Relaxed structures: BaFeP

One point defect at a time was put into BaFeP: P vacancy; Fe vacancy; Ba vacancy. The perfect cell has 24 atoms. Its lattice was held, and the atoms relaxed.

BaFeP (P4/nmm), relaxed in PBEsol (our DFT code):
{"group": "P4/nmm", "origin": 2, "cell": {"a": 3.802, "c": 9.837}, "sites": [["Ba", "2c", 0.25, 0.25, 0.2852], ["Fe", "2a", 0.25, 0.75, 0], ["P", "2c", 0.25, 0.25, 0.8883]]}

A neutral P vacancy in BaFeP (P4/nmm), 24-atom cell, spin-polarized, relaxed in PBEsol (our DFT code):
{"group": "I4mm", "cell": {"a": 7.604, "c": 19.675}, "sites": [["Ba", "2a", 0, 0, 0.1431], ["Ba", "2a", 0, 0, 0.6434], ["Ba", "4b", 0, 0.5, 0.1429], ["Ba", "8c", 0.2486, 0.2486, 0.8578], ["Fe", "8d", 0, 0.2361, 0.4983], ["Fe", "8d", 0, 0.2512, 0], ["P", "2a", 0, 0, 0.9436], ["P", "4b", 0, 0.5, 0.4431], ["P", "8c", 0.2481, 0.2481, 0.0573]]}

A neutral Fe vacancy in BaFeP (P4/nmm), 24-atom cell, relaxed in PBEsol (our DFT code):
{"group": "I-4m2", "cell": {"a": 7.604, "c": 19.675}, "sites": [["Ba", "8i", 0, 0.2476, 0.8602], ["Ba", "8i", 0, 0.2529, 0.3577], ["Fe", "2b", 0, 0, 0.5], ["Fe", "4f", 0, 0.5, 0.5008], ["Fe", "8g", 0.2463, 0.2463, 0.5], ["P", "8i", 0, 0.2471, 0.0503], ["P", "8i", 0, 0.2476, 0.5575]]}

A neutral Fe vacancy in BaFeP (P4/nmm), 24-atom cell, relaxed in r2SCAN (VASP):
{"group": "I-4m2", "cell": {"a": 7.673, "c": 20.166}, "sites": [["Ba", "8i", 0, 0.247, 0.8617], ["Ba", "8i", 0, 0.2524, 0.3586], ["Fe", "2b", 0, 0, 0.5], ["Fe", "4f", 0, 0.5, 0.501], ["Fe", "8g", 0.2468, 0.2468, 0.5], ["P", "8i", 0, 0.2476, 0.5553], ["P", "8i", 0, 0.2504, 0.0494]]}

A neutral Ba vacancy in BaFeP (P4/nmm), 24-atom cell, relaxed in PBEsol (our DFT code):
{"group": "I4mm", "cell": {"a": 7.604, "c": 19.675}, "sites": [["Ba", "2a", 0, 0, 0.6409], ["Ba", "4b", 0, 0.5, 0.143], ["Ba", "8c", 0.2491, 0.2491, 0.8586], ["Fe", "8d", 0, 0.2494, 0.0003], ["Fe", "8d", 0, 0.2498, 0.4994], ["P", "2a", 0, 0, 0.4429], ["P", "2a", 0, 0, 0.9449], ["P", "4b", 0, 0.5, 0.4441], ["P", "8c", 0.2493, 0.2493, 0.5553]]}

A neutral Ba vacancy in BaFeP (P4/nmm), 24-atom cell, relaxed in r2SCAN (VASP):
{"group": "I4mm", "cell": {"a": 7.673, "c": 20.166}, "sites": [["Ba", "2a", 0, 0, 0.6395], ["Ba", "4b", 0, 0.5, 0.1418], ["Ba", "8c", 0.2487, 0.2487, 0.86], ["Fe", "8d", 0, 0.2495, 0.0003], ["Fe", "8d", 0, 0.2497, 0.4993], ["P", "2a", 0, 0, 0.4445], ["P", "2a", 0, 0, 0.947], ["P", "4b", 0, 0.5, 0.4459], ["P", "8c", 0.2491, 0.2491, 0.5531]]}
